Relaxed structures: Mo4S5Se2Te

In a sheet of Mo4S5Se2Te, one Se atom in 8 (site 2 of 2) was replaced by Cl or Sb. All runs used one cell of 48 atoms, in which the atoms and the in-plane lattice relaxed.

A sheet of Mo4S5Se2Te, relaxed in HSE06:
48
Lattice="-11.1302 -6.4568 0 11.1302 -6.4568 0 0 0 16.7104" pbc="T T F"
Se 1.832 -9.685 6.551
S -6.46 -8.071 6.636
S 4.67 -8.071 6.636
Se -9.298 -6.457 6.551
Se 1.832 -6.457 6.551
S -6.46 -4.843 6.636
S 4.67 -4.843 6.636
Se 1.832 -3.228 6.551
S -3.686 -9.685 6.695
S -3.686 -6.457 6.695
S 7.444 -6.457 6.695
S -3.686 -3.228 6.695
S -0.958 -11.299 6.81
S -0.958 -8.071 6.81
S -0.958 -4.843 6.81
S -0.958 -1.614 6.81
Mo -5.56 -9.685 8.172
Mo -8.285 -8.071 8.186
Mo 2.846 -8.071 8.186
Mo -5.56 -6.457 8.172
Mo 5.57 -6.457 8.172
Mo -8.285 -4.843 8.186
Mo 2.846 -4.843 8.186
Mo -5.56 -3.228 8.172
Mo -0.004 -9.685 8.285
Mo -2.848 -8.071 8.267
Mo 8.282 -8.071 8.267
Mo -0.004 -6.457 8.285
Mo 11.127 -6.457 8.285
Mo -2.848 -4.843 8.267
Mo 8.282 -4.843 8.267
Mo -0.004 -3.228 8.285
S -6.452 -8.071 9.701
S 4.678 -8.071 9.701
S -6.452 -4.843 9.701
S 4.678 -4.843 9.701
S -3.798 -9.685 9.762
S -3.798 -6.457 9.762
S 7.332 -6.457 9.762
S -3.798 -3.228 9.762
Se 1.948 -9.685 9.873
Se -9.182 -6.457 9.873
Se 1.948 -6.457 9.873
Se 1.948 -3.228 9.873
Te -0.977 -11.299 10.204
Te -0.977 -8.071 10.204
Te -0.977 -4.843 10.204
Te -0.977 -1.614 10.204

Cl substituting for Se (site 2 of 2) in a sheet of Mo4S5Se2Te, 1 in 8, spin-polarized, relaxed in HSE06:
48
Lattice="-11.139 -6.459 0 11.139 -6.459 0 0 0 16.7104" pbc="T T F"
Se 1.856 -9.678 6.57
S -6.469 -8.075 6.641
S 4.646 -8.077 6.65
Se -9.303 -6.459 6.567
Se 1.818 -6.459 6.577
S -6.469 -4.843 6.641
S 4.646 -4.841 6.65
Se 1.856 -3.24 6.57
S -3.706 -9.701 6.685
S -3.696 -6.459 6.686
S 7.438 -6.459 6.693
S -3.706 -3.217 6.685
S -0.957 -11.309 6.811
S -0.981 -8.115 6.764
S -0.981 -4.803 6.764
S -0.957 -1.609 6.811
Mo -5.566 -9.689 8.178
Mo -8.284 -8.076 8.201
Mo -2.854 -8.089 8.247
Mo 2.851 -8.068 8.219
Mo -5.564 -6.459 8.171
Mo -0.087 -6.459 8.184
Mo 5.564 -6.459 8.177
Mo 2.851 -4.85 8.219
Mo -8.284 -4.842 8.201
Mo -2.854 -4.829 8.247
Mo -5.566 -3.229 8.178
Mo 0.005 -9.696 8.282
Mo 8.283 -8.074 8.263
Mo 11.13 -6.459 8.293
Mo 8.283 -4.844 8.263
Mo 0.005 -3.222 8.282
S -6.447 -8.069 9.709
S 4.695 -8.08 9.711
S -3.789 -6.459 9.741
S -6.447 -4.849 9.709
S 4.695 -4.838 9.711
S -3.796 -9.686 9.758
S 7.336 -6.459 9.76
S -3.796 -3.232 9.758
Se 1.943 -9.695 9.884
Se -9.192 -6.459 9.882
Cl 2.112 -6.459 9.934
Se 1.943 -3.223 9.884
Te -0.984 -11.298 10.204
Te -0.97 -8.058 10.177
Te -0.97 -4.86 10.177
Te -0.984 -1.62 10.204

Cl substituting for Se (site 2 of 2) in a sheet of Mo4S5Se2Te, 1 in 8, spin-polarized, relaxed in PBEsol:
48
Lattice="-11.0825 -6.4164 0 11.0825 -6.4164 0 0 0 16.7104" pbc="T T F"
Se 1.834 -9.611 6.542
Se -9.257 -6.416 6.543
Se 1.851 -6.416 6.493
Se 1.834 -3.222 6.542
S -6.438 -8.023 6.628
S 4.628 -8.029 6.634
S -6.438 -4.81 6.628
S 4.628 -4.803 6.634
S -3.677 -9.622 6.679
S -3.681 -6.416 6.683
S 7.408 -6.416 6.682
S -3.677 -3.211 6.679
S -0.952 -11.22 6.792
S -0.954 -7.986 6.8
S -0.954 -4.847 6.8
S -0.952 -1.613 6.792
Mo -5.536 -9.62 8.18
Mo -8.245 -8.027 8.193
Mo 2.818 -7.991 8.197
Mo -5.545 -6.416 8.176
Mo 5.536 -6.416 8.17
Mo -8.245 -4.805 8.193
Mo 2.818 -4.842 8.197
Mo -5.536 -3.213 8.18
Mo -0.005 -9.608 8.273
Mo -2.851 -8.018 8.264
Mo 8.248 -8.025 8.264
Mo 0.074 -6.416 8.251
Mo 11.071 -6.416 8.276
Mo -2.851 -4.815 8.264
Mo 8.248 -4.808 8.264
Mo -0.005 -3.225 8.273
S -6.427 -8.019 9.725
S 4.654 -8.019 9.715
S -6.427 -4.814 9.725
S 4.654 -4.814 9.715
S -3.772 -9.624 9.781
S -3.787 -6.416 9.776
S 7.301 -6.416 9.769
S -3.772 -3.208 9.781
Se 1.923 -9.622 9.893
Se -9.155 -6.416 9.885
Cl 2.013 -6.416 9.881
Se 1.923 -3.211 9.893
Te -0.972 -11.218 10.217
Te -0.966 -8.006 10.221
Te -0.966 -4.826 10.221
Te -0.972 -1.615 10.217

Cl substituting for Se (site 2 of 2) in a sheet of Mo4S5Se2Te, 1 in 8, spin-polarized, relaxed in r2SCAN:
48
Lattice="-11.265 -6.5263 0 11.265 -6.5263 0 0 0 16.7104" pbc="T T F"
Se 1.875 -9.779 6.561
S -6.54 -8.159 6.634
S 4.705 -8.163 6.639
Se -9.408 -6.526 6.561
Se 1.84 -6.526 6.574
S -6.54 -4.893 6.634
S 4.705 -4.889 6.639
Se 1.875 -3.273 6.561
S -3.746 -9.798 6.68
S -3.739 -6.526 6.681
S 7.523 -6.526 6.687
S -3.746 -3.254 6.68
S -0.97 -11.424 6.812
S -0.993 -8.188 6.772
S -0.993 -4.865 6.772
S -0.97 -1.628 6.812
Mo -5.627 -9.789 8.176
Mo -8.376 -8.161 8.197
Mo 2.891 -8.153 8.211
Mo -5.628 -6.526 8.17
Mo -0.079 -6.526 8.196
Mo 5.628 -6.526 8.172
Mo -8.376 -4.892 8.197
Mo 2.891 -4.9 8.211
Mo -5.627 -3.263 8.176
Mo 0.002 -9.792 8.282
Mo -2.89 -8.169 8.252
Mo 8.374 -8.159 8.264
Mo 11.254 -6.526 8.292
Mo -2.89 -4.883 8.252
Mo 8.374 -4.894 8.264
Mo 0.002 -3.261 8.282
S -6.522 -8.154 9.712
S 4.748 -8.163 9.712
S -6.522 -4.898 9.712
S 4.748 -4.89 9.712
S -3.84 -9.788 9.764
S -3.837 -6.526 9.75
S 7.417 -6.526 9.762
S -3.84 -3.265 9.764
Se 1.966 -9.792 9.883
Se -9.297 -6.526 9.881
Cl 2.123 -6.526 9.927
Se 1.966 -3.26 9.883
Te -0.995 -11.415 10.215
Te -0.981 -8.142 10.194
Te -0.981 -4.91 10.194
Te -0.995 -1.638 10.215

Sb substituting for Se (site 2 of 2) in a sheet of Mo4S5Se2Te, 1 in 8, spin-polarized, relaxed in HSE06:
48
Lattice="-11.1536 -6.4398 0 11.1536 -6.4398 0 0 0 16.7104" pbc="T T F"
Se 1.835 -9.649 6.549
Se 1.817 -6.44 6.542
Se 1.835 -3.23 6.549
S -6.482 -8.052 6.632
S 4.691 -8.052 6.608
Se -9.312 -6.44 6.555
S -6.482 -4.828 6.632
S 4.691 -4.827 6.608
S -3.692 -9.661 6.682
S -3.705 -6.44 6.685
S 7.474 -6.44 6.679
S -3.692 -3.219 6.682
S -0.946 -11.263 6.817
S -0.965 -8.051 6.799
S -0.965 -4.829 6.799
S -0.946 -1.617 6.817
Mo -8.303 -8.059 8.187
Mo 2.875 -8.016 8.152
Mo -5.578 -6.44 8.166
Mo 5.589 -6.44 8.15
Mo 2.875 -4.863 8.152
Mo -8.303 -4.821 8.187
Mo -5.567 -3.216 8.16
Mo 5.586 -3.224 8.16
Mo -0.012 -9.634 8.286
Mo 8.304 -8.051 8.259
Mo -2.86 -8.05 8.256
Mo -11.15 -6.44 8.288
Mo -0.022 -6.44 8.288
Mo -2.86 -4.83 8.256
Mo 8.304 -4.829 8.259
Mo -0.012 -3.245 8.286
S -6.465 -8.057 9.695
S 4.696 -8.034 9.687
S 7.35 -6.44 9.748
S -6.465 -4.823 9.695
S 4.696 -4.846 9.687
S -3.807 -9.663 9.753
S -3.815 -6.44 9.752
S -3.807 -3.217 9.753
Se 1.955 -9.62 9.867
Se -9.198 -6.44 9.876
Se 1.955 -3.26 9.867
Te -0.98 -11.266 10.2
Te -1.003 -8.041 10.217
Sb 1.954 -6.44 10.236
Te -1.003 -4.839 10.217
Te -0.98 -1.614 10.2

Sb substituting for Se (site 2 of 2) in a sheet of Mo4S5Se2Te, 1 in 8, spin-polarized, relaxed in PBEsol:
48
Lattice="-11.1042 -6.4152 0 11.1042 -6.4152 0 0 0 16.7104" pbc="T T F"
Se 1.824 -9.614 6.536
Se -9.274 -6.415 6.539
Se 1.808 -6.415 6.527
Se 1.824 -3.216 6.536
S -6.455 -8.021 6.621
S 4.665 -8.02 6.603
S -6.455 -4.809 6.621
S 4.665 -4.811 6.603
S -3.674 -9.624 6.672
S -3.684 -6.415 6.674
S 7.439 -6.415 6.671
S -3.674 -3.206 6.672
S -0.941 -11.219 6.804
S -0.956 -8.017 6.783
S -0.956 -4.813 6.783
S -0.941 -1.612 6.804
Mo -8.269 -8.027 8.186
Mo 2.853 -7.987 8.157
Mo -5.553 -6.415 8.165
Mo 5.561 -6.415 8.155
Mo -8.269 -4.803 8.186
Mo 2.853 -4.843 8.157
Mo -5.545 -3.204 8.16
Mo 5.56 -3.212 8.16
Mo -0.011 -9.596 8.28
Mo -2.841 -8.02 8.253
Mo 8.269 -8.021 8.259
Mo -0.014 -6.415 8.279
Mo -2.841 -4.811 8.253
Mo 8.269 -4.81 8.259
Mo -0.011 -3.235 8.28
Mo 0.002 0 8.282
S -6.438 -8.025 9.705
S 4.67 -8.005 9.7
S -6.438 -4.805 9.705
S 4.67 -4.826 9.7
S -3.786 -9.624 9.764
S -3.791 -6.415 9.761
S 7.32 -6.415 9.761
S -3.786 -3.207 9.764
Se 1.941 -9.586 9.881
Se -9.162 -6.415 9.89
Se 1.941 -3.244 9.881
Te -0.975 -11.221 10.215
Te -0.992 -8.005 10.233
Te -0.992 -4.826 10.233
Te -0.975 -1.609 10.215
Sb 1.955 -6.415 10.251

Sb substituting for Se (site 2 of 2) in a sheet of Mo4S5Se2Te, 1 in 8, spin-polarized, relaxed in r2SCAN:
48
Lattice="-11.2759 -6.5116 0 11.2759 -6.5116 0 0 0 16.7104" pbc="T T F"
Se 1.855 -9.757 6.544
Se -9.415 -6.512 6.547
Se 1.839 -6.512 6.541
Se 1.855 -3.266 6.544
S -6.55 -8.141 6.623
S 4.744 -8.141 6.602
S -6.55 -4.882 6.623
S 4.744 -4.882 6.602
S -3.733 -9.768 6.677
S -3.744 -6.512 6.679
S 7.553 -6.512 6.675
S -3.733 -3.255 6.677
S -0.961 -11.389 6.82
S -0.976 -8.141 6.801
S -0.976 -4.882 6.801
S -0.961 -1.634 6.82
Mo -5.628 -9.771 8.157
Mo -8.39 -8.147 8.182
Mo 2.909 -8.107 8.152
Mo -5.637 -6.512 8.163
Mo 5.649 -6.512 8.15
Mo -8.39 -4.876 8.182
Mo 2.909 -4.917 8.152
Mo -5.628 -3.252 8.157
Mo -0.014 -9.743 8.288
Mo -2.893 -8.139 8.257
Mo 8.391 -8.141 8.261
Mo -11.273 -6.512 8.289
Mo -0.019 -6.512 8.29
Mo -2.893 -4.884 8.257
Mo 8.391 -4.883 8.261
Mo -0.014 -3.28 8.288
S -6.536 -8.146 9.695
S 4.746 -8.125 9.689
S -6.536 -4.878 9.695
S 4.746 -4.898 9.689
S -3.85 -9.769 9.757
S -3.857 -6.512 9.755
S 7.428 -6.512 9.754
S -3.85 -3.254 9.757
Se 1.977 -9.73 9.865
Se -9.298 -6.512 9.876
Se 1.977 -3.294 9.865
Te -0.992 -11.392 10.213
Te -1.01 -8.13 10.228
Sb 1.975 -6.512 10.239
Te -1.01 -4.894 10.228
Te -0.992 -1.631 10.213
